Relaxed structures: GaAlBi2

The amount of Si in strained GaAlBi2 was varied, by putting it in place of one Ga atom in cells of 36 and 16 atoms. In each cell the atoms and the lattice normal to the strained plane relaxed.

GaAlBi2 (P3m1), under +2% of biaxial strain in the (0001) plane, relaxed in PBEsol (Quantum ESPRESSO):
{"group": "P3m1", "cell": {"a": 4.56, "c": 7.29}, "sites": [["Al", "1a", 0, 0, 0.9972], ["Bi", "1a", 0, 0, 0.3774], ["Bi", "1b", "1/3", "2/3", 0.8768], ["Ga", "1b", "1/3", "2/3", 0.4986]]}

Si substituting for Ga in GaAlBi2 (P3m1), under +2% of biaxial strain in the (0001) plane, 11.1% Si, relaxed in PBEsol (Quantum ESPRESSO):
{"group": "R3m", "cell": {"a": 13.679, "c": 21.829}, "sites": [["Al", "9b", 0.1093, 0.5546, 0.9975], ["Al", "9b", 0.1101, 0.2203, 0.9999], ["Al", "9b", 0.1108, 0.2216, 0.6657], ["Bi", "3a", 0, 0, 0.2907], ["Bi", "3a", 0, 0, 0.6251], ["Bi", "3a", 0, 0, 0.9584], ["Bi", "9b", 0.1106, 0.2211, 0.1274], ["Bi", "9b", 0.1106, 0.2212, 0.458], ["Bi", "9b", 0.1106, 0.2213, 0.7922], ["Bi", "18c", 0.0016, 0.3345, 0.6262], ["Ga", "3a", 0, 0, 0.4991], ["Ga", "3a", 0, 0, 0.8323], ["Ga", "18c", 0.0022, 0.3351, 0.5], ["Si", "3a", 0, 0, 0.1656]]}

Si substituting for Ga in GaAlBi2 (P3m1), under +2% of biaxial strain in the (0001) plane, 25% Si, relaxed in PBEsol (Quantum ESPRESSO):
16
Lattice="-2.2801 -3.9486 -7.2334 2.2796 3.9489 -7.2334 9.1193 0 0.0003" pbc="T T T"
Bi 2.295 -1.325 -11.654
Bi 6.824 -1.336 -11.723
Si 9.11 0.006 -10.932
Ga 4.573 0.053 -10.847
Bi 9.111 0.005 -8.191
Bi 4.574 0.026 -8.102
Al 2.287 -1.32 -7.335
Al 6.837 -1.323 -7.27
Al 9.124 2.638 -7.27
Al 4.553 2.636 -7.182
Bi 2.263 -1.307 -4.565
Bi 6.849 -1.293 -4.49
Ga 0.03 -0.017 -3.597
Ga 4.521 -0.039 -3.614
Bi 0.015 -0.008 -0.859
Bi 4.545 -0.025 -0.868
